Pb4P (I4/mmm)

Pb4P was modelled from Bi4Sb (I4/mmm; itself made from Bi by substitution) by replacing Sb by P, then replacing P by As, then replacing Bi by Pb, then replacing As by P.

Method
We optimised the atoms and lattice with plane-wave PBE in Quantum ESPRESSO, keeping the symmetry. For comparison we relaxed it with the machine-learned potential PET-MAD-S 1.6 and PBEsol (VASP).

Computing times, on virtual CPUs of a shared server
Method | k-points | One run
PBE (Quantum ESPRESSO) | 9×9×9 | 96 s on 6 CPUs
PBEsol (VASP) | 9×9×9 | not given
rSCAN (VASP) | 9×9×9 | not given
PET-MAD-S 1.6 | n/a | under 1 s on 1 CPU
One run is the wall time to compute the 5-atom cell from scratch, at fixed geometry with those k-points, plus any analysis of its bands, orbitals and charges, which differs between methods.

A machine-learned potential finds that this structure, once disturbed, distorts and gains at least 33 meV per atom. The density of states is a broadened average over interpolated bands, and can be 20% or more from the value at the Fermi level itself. The formation energy's elemental references include orthorhombic P.

Structure
data_Pb4P
_symmetry_space_group_name_H-M 'I4/mmm'
_symmetry_Int_Tables_number 139
_cell_length_a 3.645
_cell_length_b 3.645
_cell_length_c 21.817
_cell_angle_alpha 90
_cell_angle_beta 90
_cell_angle_gamma 90
loop_
_atom_site_label
_atom_site_fract_x
_atom_site_fract_y
_atom_site_fract_z
P1 0 0 0
Pb1 0 0 0.1986
Pb2 0 0 0.4246

Stability
At 0 K, local-orbital PBE in the program CP2K finds no imaginary vibration at the zone centre, though PET-MAD-S 1.6 finds it unstable, with imaginary vibration at the zone centre (down to 37i cm⁻¹). In PBE it is unstable against its elements.

Properties
Property | Method and value
Formation energy (eV/atom) | PBE gives 0.098, PET-MAD-S 1.6 gives 0.115, PBEsol gives 0.084
Volume per atom (Å³) | PBE gives 28.98, PET-MAD-S 1.6 gives 28.93, PBEsol gives 27.12
Bulk modulus (GPa) | PET-MAD-S 1.6 gives 30
Density of states at E_F (states/eV per atom) | PBE gives 0.44, PBEsol gives 0.45
Highest phonon at Γ (cm⁻¹) | PET-MAD-S 1.6 gives 125

It has no band gap in PBE, and the states at the Fermi level are mainly Pb p and P p.